Relaxed structures: YNbO4

One point defect at a time was put into YNbO4: O vacancy (3-fold site); Y vacancy; Li interstitial. The perfect cell has 24 atoms. Its lattice was held, and the atoms relaxed.

A neutral O vacancy (3-fold site) in YNbO4 (P2/c), 24-atom cell, relaxed in PBEsol (Quantum ESPRESSO):
23
Lattice="-4.8032 0 4.9986 5.0793 -5.3893 0.2724 5.0793 5.3893 0.2724" pbc="T T T"
O 5.051 3.117 0.286
O 2.566 -0.415 0.418
O 7.581 -0.417 0.619
Nb 1.301 -1.551 1.191
Y 3.922 1.309 1.247
Y 3.843 -4.09 1.274
Nb 6.386 -1.623 1.422
O 0.148 -0.305 1.959
O 5.163 -0.417 2.159
O 2.611 -2.406 2.418
O 2.615 2.913 2.389
O 0.221 2.397 2.513
O 5.282 2.42 2.807
O 2.651 -5.019 3.006
Y -1.086 -1.293 3.647
Nb 1.545 1.526 3.687
Nb 1.471 -3.794 3.776
Y 4.031 -1.338 3.939
O 0.299 0.416 4.498
O 5.315 0.425 4.795
O 2.681 2.351 4.995
O 2.721 -3.024 5.051
O 0.317 -2.379 5.151

A neutral Li interstitial in YNbO4 (P2/c), 24-atom cell, relaxed in PBEsol (Quantum ESPRESSO):
25
Lattice="-4.8032 0 4.9986 5.0793 -5.3893 0.2724 5.0793 5.3893 0.2724" pbc="T T T"
O 2.657 -0.481 0.383
O 7.698 -0.428 0.638
Nb 1.319 -1.658 1.085
Y 3.917 -4.19 1.235
Li 3.917 -1.483 1.235
Y 3.917 1.302 1.235
Nb 6.514 -1.658 1.385
O 0.136 -0.428 1.832
O 5.177 -0.481 2.087
O 2.708 -2.39 2.343
O 0.271 2.345 2.44
O 2.686 2.959 2.387
O 5.367 2.368 2.696
O 2.72 -5.024 2.992
O 2.754 0.369 2.993
Y -1.035 -1.318 3.533
Nb 1.515 -3.815 3.735
Nb 1.515 1.542 3.735
Y 4.066 -1.318 3.936
O 0.276 0.369 4.476
O 5.39 0.365 4.75
O 2.743 -3.021 5.045
O 2.759 2.345 5.029
O 0.323 -2.39 5.126
O 0.345 2.959 5.082
